Relaxed structures: Ru4GeSi3

Hydrostatic pressure was applied to Ru4GeSi3. The atoms and the lattice relaxed at each pressure.

Ru4GeSi3 (R3), relaxed in r2SCAN (our DFT code):
{"group": "R3", "cell": {"a": 6.68, "c": 8.286}, "sites": [["Ge", "3a", 0, 0, 0.1611], ["Ru", "3a", 0, 0, 0.8689], ["Ru", "9b", 0.0837, 0.6692, 0.0445], ["Si", "9b", 0.0515, 0.2726, 0.6122]]}

Ru4GeSi3 (R3), relaxed in optB86b-vdW (VASP):
{"group": "R3", "cell": {"a": 6.709, "c": 8.329}, "sites": [["Ge", "3a", 0, 0, 0.1609], ["Ru", "3a", 0, 0, 0.8679], ["Ru", "9b", 0.0841, 0.67, 0.0449], ["Si", "9b", 0.0512, 0.2729, 0.6122]]}

Ru4GeSi3 (R3), relaxed in BEEF-vdW (VASP):
{"group": "R3", "cell": {"a": 6.727, "c": 8.353}, "sites": [["Ge", "3a", 0, 0, 0.1605], ["Ru", "3a", 0, 0, 0.8675], ["Ru", "9b", 0.0843, 0.6706, 0.045], ["Si", "9b", 0.0506, 0.2722, 0.6123]]}

Ru4GeSi3 (R3), at 2 GPa, relaxed in r2SCAN (our DFT code):
{"group": "R3", "cell": {"a": 6.659, "c": 8.26}, "sites": [["Ge", "3a", 0, 0, 0.1608], ["Ru", "3a", 0, 0, 0.8681], ["Ru", "9b", 0.0843, 0.6703, 0.0447], ["Si", "9b", 0.051, 0.2724, 0.6123]]}

Ru4GeSi3 (R3), at 2 GPa, relaxed in PBEsol (our DFT code):
{"group": "R3", "cell": {"a": 6.637, "c": 8.228}, "sites": [["Ge", "3a", 0, 0, 0.1601], ["Ru", "3a", 0, 0, 0.8663], ["Ru", "9b", 0.0856, 0.6727, 0.0453], ["Si", "9b", 0.0499, 0.2723, 0.6126]]}

Ru4GeSi3 (R3), at 2 GPa, relaxed in optB86b-vdW (VASP):
{"group": "R3", "cell": {"a": 6.687, "c": 8.302}, "sites": [["Ge", "3a", 0, 0, 0.1606], ["Ru", "3a", 0, 0, 0.8671], ["Ru", "9b", 0.0847, 0.6711, 0.0451], ["Si", "9b", 0.0507, 0.2726, 0.6123]]}

Ru4GeSi3 (R3), at 2 GPa, relaxed in BEEF-vdW (VASP):
{"group": "R3", "cell": {"a": 6.704, "c": 8.325}, "sites": [["Ge", "3a", 0, 0, 0.1601], ["Ru", "3a", 0, 0, 0.8666], ["Ru", "9b", 0.085, 0.6718, 0.0453], ["Si", "9b", 0.0501, 0.272, 0.6125]]}

Ru4GeSi3 (R3), at 4 GPa, relaxed in r2SCAN (our DFT code):
{"group": "R3", "cell": {"a": 6.64, "c": 8.236}, "sites": [["Ge", "3a", 0, 0, 0.1605], ["Ru", "3a", 0, 0, 0.8674], ["Ru", "9b", 0.0849, 0.6713, 0.045], ["Si", "9b", 0.0505, 0.2721, 0.6124]]}

Ru4GeSi3 (R3), at 4 GPa, relaxed in PBEsol (our DFT code):
{"group": "R3", "cell": {"a": 6.618, "c": 8.205}, "sites": [["Ge", "3a", 0, 0, 0.1599], ["Ru", "3a", 0, 0, 0.8656], ["Ru", "9b", 0.0862, 0.6737, 0.0455], ["Si", "9b", 0.0495, 0.2721, 0.6127]]}

Ru4GeSi3 (R3), at 4 GPa, relaxed in optB86b-vdW (VASP):
{"group": "R3", "cell": {"a": 6.668, "c": 8.277}, "sites": [["Ge", "3a", 0, 0, 0.1603], ["Ru", "3a", 0, 0, 0.8663], ["Ru", "9b", 0.0853, 0.6722, 0.0454], ["Si", "9b", 0.0503, 0.2724, 0.6124]]}

Ru4GeSi3 (R3), at 4 GPa, relaxed in BEEF-vdW (VASP):
{"group": "R3", "cell": {"a": 6.683, "c": 8.299}, "sites": [["Ge", "3a", 0, 0, 0.1598], ["Ru", "3a", 0, 0, 0.8659], ["Ru", "9b", 0.0856, 0.6728, 0.0455], ["Si", "9b", 0.0496, 0.2718, 0.6126]]}

Ru4GeSi3 (R3), at 8 GPa, relaxed in r2SCAN (our DFT code):
{"group": "R3", "cell": {"a": 6.604, "c": 8.191}, "sites": [["Ge", "3a", 0, 0, 0.1599], ["Ru", "3a", 0, 0, 0.8659], ["Ru", "9b", 0.0859, 0.6733, 0.0454], ["Si", "9b", 0.0496, 0.2716, 0.6126]]}

Ru4GeSi3 (R3), at 8 GPa, relaxed in PBEsol (our DFT code):
{"group": "R3", "cell": {"a": 6.584, "c": 8.162}, "sites": [["Ge", "3a", 0, 0, 0.1594], ["Ru", "3a", 0, 0, 0.8644], ["Ru", "9b", 0.0871, 0.6753, 0.0459], ["Si", "9b", 0.0487, 0.2717, 0.6128]]}

Ru4GeSi3 (R3), at 8 GPa, relaxed in optB86b-vdW (VASP):
{"group": "R3", "cell": {"a": 6.631, "c": 8.231}, "sites": [["Ge", "3a", 0, 0, 0.1597], ["Ru", "3a", 0, 0, 0.8649], ["Ru", "9b", 0.0863, 0.6741, 0.0458], ["Si", "9b", 0.0494, 0.2719, 0.6126]]}

Ru4GeSi3 (R3), at 8 GPa, relaxed in BEEF-vdW (VASP):
{"group": "R3", "cell": {"a": 6.644, "c": 8.25}, "sites": [["Ge", "3a", 0, 0, 0.1593], ["Ru", "3a", 0, 0, 0.8645], ["Ru", "9b", 0.0866, 0.6747, 0.046], ["Si", "9b", 0.0488, 0.2714, 0.6128]]}
